Relaxed structures: Pd5BiSe2

In a sheet of Pd5BiSe2, one Bi atom in 4 was replaced by In or Sb. All runs used one cell of 32 atoms, in which the atoms and the in-plane lattice relaxed.

A sheet of Pd5BiSe2, relaxed in r2SCAN:
32
Lattice="8.3501 0 0 0 8.3501 0 0 0 19.731" pbc="T T F"
Se 0 0 6.548
Se 4.175 0 6.548
Se 0 4.175 6.548
Se 4.175 4.175 6.548
Pd 2.088 0 7.879
Pd 6.263 0 7.879
Pd 0 2.088 7.879
Pd 4.175 2.088 7.879
Pd 2.088 4.175 7.879
Pd 6.263 4.175 7.879
Pd 0 6.263 7.879
Pd 4.175 6.263 7.879
Pd 0 0 9.865
Pd 4.175 0 9.865
Bi 2.088 2.088 9.865
Bi 6.263 2.088 9.865
Pd 0 4.175 9.865
Pd 4.175 4.175 9.865
Bi 2.088 6.263 9.865
Bi 6.263 6.263 9.865
Pd 2.088 0 11.852
Pd 6.263 0 11.852
Pd 0 2.088 11.852
Pd 4.175 2.088 11.852
Pd 2.088 4.175 11.852
Pd 6.263 4.175 11.852
Pd 0 6.263 11.852
Pd 4.175 6.263 11.852
Se 0 0 13.183
Se 4.175 0 13.183
Se 0 4.175 13.183
Se 4.175 4.175 13.183

A sheet of Pd5BiSe2, relaxed in PBEsol:
32
Lattice="8.2287 0 0 0 8.2287 0 0 0 19.731" pbc="T T F"
Se 0 0 6.524
Se 4.114 0 6.524
Se 0 4.114 6.524
Se 4.114 4.114 6.524
Pd 2.057 0 7.862
Pd 6.171 0 7.862
Pd 0 2.057 7.862
Pd 4.114 2.057 7.862
Pd 2.057 4.114 7.862
Pd 6.171 4.114 7.862
Pd 0 6.171 7.862
Pd 4.114 6.171 7.862
Pd 0 0 9.865
Pd 4.114 0 9.865
Bi 2.057 2.057 9.865
Bi 6.171 2.057 9.865
Pd 0 4.114 9.865
Pd 4.114 4.114 9.865
Bi 2.057 6.171 9.865
Bi 6.171 6.171 9.865
Pd 2.057 0 11.869
Pd 6.171 0 11.869
Pd 0 2.057 11.869
Pd 4.114 2.057 11.869
Pd 2.057 4.114 11.869
Pd 6.171 4.114 11.869
Pd 0 6.171 11.869
Pd 4.114 6.171 11.869
Se 0 0 13.206
Se 4.114 0 13.206
Se 0 4.114 13.206
Se 4.114 4.114 13.206

A sheet of Pd5BiSe2, relaxed in HSE06:
32
Lattice="8.5889 0 0 0 8.5889 0 0 0 19.731" pbc="T T F"
Se 0 0 6.798
Se 4.294 0 6.798
Se 0 4.294 6.798
Se 4.294 4.294 6.798
Pd 2.147 0 8.004
Pd 6.442 0 8.004
Pd 0 2.147 8.004
Pd 4.294 2.147 8.004
Pd 2.147 4.294 8.004
Pd 6.442 4.294 8.004
Pd 0 6.442 8.004
Pd 4.294 6.442 8.004
Pd 0 0 9.865
Pd 4.294 0 9.865
Bi 2.147 2.147 9.865
Bi 6.442 2.147 9.865
Pd 0 4.294 9.865
Pd 4.294 4.294 9.865
Bi 2.147 6.442 9.865
Bi 6.442 6.442 9.865
Pd 2.147 0 11.727
Pd 6.442 0 11.727
Pd 0 2.147 11.727
Pd 4.294 2.147 11.727
Pd 2.147 4.294 11.727
Pd 6.442 4.294 11.727
Pd 0 6.442 11.727
Pd 4.294 6.442 11.727
Se 0 0 12.933
Se 4.294 0 12.933
Se 0 4.294 12.933
Se 4.294 4.294 12.933

In substituting for Bi in a sheet of Pd5BiSe2, 1 in 4, relaxed in r2SCAN:
32
Lattice="8.2297 0 0 0 8.2297 0 0 0 19.731" pbc="T T F"
Se 0.009 0.009 6.481
Se 4.106 0.009 6.481
Se 0.009 4.106 6.481
Se 4.106 4.106 6.481
Pd 6.172 0.014 7.829
Pd 6.172 4.101 7.829
Pd 0.014 6.172 7.829
Pd 4.101 6.172 7.829
Pd 2.057 0.045 7.902
Pd 0.045 2.057 7.902
Pd 4.07 2.057 7.902
Pd 2.057 4.07 7.902
Pd 0.001 0.001 9.865
Pd 4.114 0.001 9.865
In 2.057 2.057 9.865
Bi 6.172 2.057 9.865
Pd 0.001 4.114 9.865
Pd 4.114 4.114 9.865
Bi 2.057 6.172 9.865
Bi 6.172 6.172 9.865
Pd 2.057 0.045 11.829
Pd 0.045 2.057 11.829
Pd 4.07 2.057 11.829
Pd 2.057 4.07 11.829
Pd 6.172 0.014 11.902
Pd 6.172 4.101 11.902
Pd 0.014 6.172 11.902
Pd 4.101 6.172 11.902
Se 0.009 0.009 13.25
Se 4.106 0.009 13.25
Se 0.009 4.106 13.25
Se 4.106 4.106 13.25

In substituting for Bi in a sheet of Pd5BiSe2, 1 in 4, relaxed in PBEsol:
32
Lattice="8.1278 0 0 0 8.1278 0 0 0 19.731" pbc="T T F"
Se 0.011 0.011 6.473
Se 4.053 0.011 6.473
Se 0.011 4.053 6.473
Se 4.053 4.053 6.473
Pd 6.096 0.014 7.824
Pd 6.096 4.05 7.824
Pd 0.014 6.096 7.824
Pd 4.05 6.096 7.824
Pd 2.032 0.039 7.893
Pd 0.039 2.032 7.893
Pd 4.025 2.032 7.893
Pd 2.032 4.025 7.893
Pd 0 0 9.865
Pd 4.064 0 9.865
In 2.032 2.032 9.865
Bi 6.096 2.032 9.865
Pd 0 4.064 9.865
Pd 4.064 4.064 9.865
Bi 2.032 6.096 9.865
Bi 6.096 6.096 9.865
Pd 2.032 0.039 11.838
Pd 0.039 2.032 11.838
Pd 4.025 2.032 11.838
Pd 2.032 4.025 11.838
Pd 6.096 0.014 11.907
Pd 6.096 4.05 11.907
Pd 0.014 6.096 11.907
Pd 4.05 6.096 11.907
Se 0.011 0.011 13.258
Se 4.053 0.011 13.258
Se 0.011 4.053 13.258
Se 4.053 4.053 13.258

In substituting for Bi in a sheet of Pd5BiSe2, 1 in 4, relaxed in HSE06:
32
Lattice="8.361 0 0 0 8.361 0 0 0 19.731" pbc="T T F"
Se 0.009 0.009 6.634
Se 4.171 0.009 6.634
Se 0.009 4.171 6.634
Se 4.171 4.171 6.634
Pd 6.271 0.013 7.897
Pd 6.271 4.168 7.897
Pd 0.013 6.271 7.897
Pd 4.168 6.271 7.897
Pd 2.09 0.038 7.975
Pd 0.038 2.09 7.975
Pd 4.142 2.09 7.975
Pd 2.09 4.142 7.975
In 2.09 2.09 9.865
Bi 6.271 2.09 9.865
Pd 4.191 4.191 9.865
Pd 8.351 4.191 9.865
Bi 2.09 6.271 9.865
Bi 6.271 6.271 9.865
Pd 4.191 8.351 9.865
Pd 8.351 8.351 9.865
Pd 2.09 0.038 11.756
Pd 6.271 0.013 11.834
Pd 0.038 2.09 11.756
Pd 4.142 2.09 11.756
Pd 2.09 4.142 11.756
Pd 6.271 4.168 11.834
Pd 0.013 6.271 11.834
Pd 4.168 6.271 11.834
Se 0.009 0.009 13.097
Se 4.171 0.009 13.097
Se 0.009 4.171 13.097
Se 4.171 4.171 13.097

Sb substituting for Bi in a sheet of Pd5BiSe2, 1 in 4, relaxed in r2SCAN:
32
Lattice="8.328 0 0 0 8.328 0 0 0 19.731" pbc="T T F"
Se 0.002 0.002 6.556
Se 4.162 0.002 6.556
Se 0.002 4.162 6.556
Se 4.162 4.162 6.556
Pd 6.246 0.038 7.874
Pd 2.082 0.072 7.938
Pd 0.072 2.082 7.938
Pd 4.092 2.082 7.938
Pd 2.082 4.092 7.938
Pd 6.246 4.126 7.874
Pd 0.038 6.246 7.874
Pd 4.126 6.246 7.874
Sb 2.082 2.082 9.865
Bi 6.246 2.082 9.865
Pd 4.172 4.172 9.865
Pd 8.32 4.172 9.865
Bi 2.082 6.246 9.865
Bi 6.246 6.246 9.865
Pd 4.172 8.32 9.865
Pd 8.32 8.32 9.865
Pd 2.082 0.072 11.793
Pd 0.072 2.082 11.793
Pd 4.092 2.082 11.793
Pd 2.082 4.092 11.793
Pd 6.246 0.038 11.857
Pd 6.246 4.126 11.857
Pd 0.038 6.246 11.857
Pd 4.126 6.246 11.857
Se 0.002 0.002 13.175
Se 4.162 0.002 13.175
Se 0.002 4.162 13.175
Se 4.162 4.162 13.175

Sb substituting for Bi in a sheet of Pd5BiSe2, 1 in 4, relaxed in PBEsol:
32
Lattice="8.2151 0 0 0 8.2151 0 0 0 19.731" pbc="T T F"
Se 0.001 0.001 6.538
Se 4.107 0.001 6.538
Se 0.001 4.107 6.538
Se 4.107 4.107 6.538
Pd 6.161 0.034 7.866
Pd 2.054 0.062 7.915
Pd 0.062 2.054 7.915
Pd 4.045 2.054 7.915
Pd 2.054 4.045 7.915
Pd 6.161 4.074 7.866
Pd 0.034 6.161 7.866
Pd 4.074 6.161 7.866
Pd 0.004 0.004 9.865
Pd 4.103 0.004 9.865
Sb 2.054 2.054 9.865
Bi 6.161 2.054 9.865
Pd 0.004 4.103 9.865
Pd 4.103 4.103 9.865
Bi 2.054 6.161 9.865
Bi 6.161 6.161 9.865
Pd 2.054 0.062 11.816
Pd 0.062 2.054 11.816
Pd 4.045 2.054 11.816
Pd 2.054 4.045 11.816
Pd 6.161 0.034 11.865
Pd 6.161 4.074 11.865
Pd 0.034 6.161 11.865
Pd 4.074 6.161 11.865
Se 0.001 0.001 13.193
Se 4.107 0.001 13.193
Se 0.001 4.107 13.193
Se 4.107 4.107 13.193

Sb substituting for Bi in a sheet of Pd5BiSe2, 1 in 4, relaxed in HSE06:
32
Lattice="8.5582 0 0 0 8.5582 0 0 0 19.731" pbc="T T F"
Se 0.011 0.011 6.792
Se 4.268 0.011 6.792
Se 0.011 4.268 6.792
Se 4.268 4.268 6.792
Pd 6.419 0.004 7.986
Pd 6.419 4.275 7.986
Pd 0.004 6.419 7.986
Pd 4.275 6.419 7.986
Pd 2.14 0.071 8.068
Pd 0.071 2.14 8.068
Pd 4.208 2.14 8.068
Pd 2.14 4.208 8.068
Sb 2.14 2.14 9.865
Bi 6.419 2.14 9.865
Pd 4.292 4.292 9.865
Pd 8.545 4.292 9.865
Bi 2.14 6.419 9.865
Bi 6.419 6.419 9.865
Pd 4.292 8.545 9.865
Pd 8.545 8.545 9.865
Pd 6.419 0.004 11.744
Pd 2.14 0.071 11.663
Pd 0.071 2.14 11.663
Pd 4.208 2.14 11.663
Pd 2.14 4.208 11.663
Pd 6.419 4.275 11.744
Pd 0.004 6.419 11.744
Pd 4.275 6.419 11.744
Se 0.011 0.011 12.939
Se 4.268 0.011 12.939
Se 0.011 4.268 12.939
Se 4.268 4.268 12.939
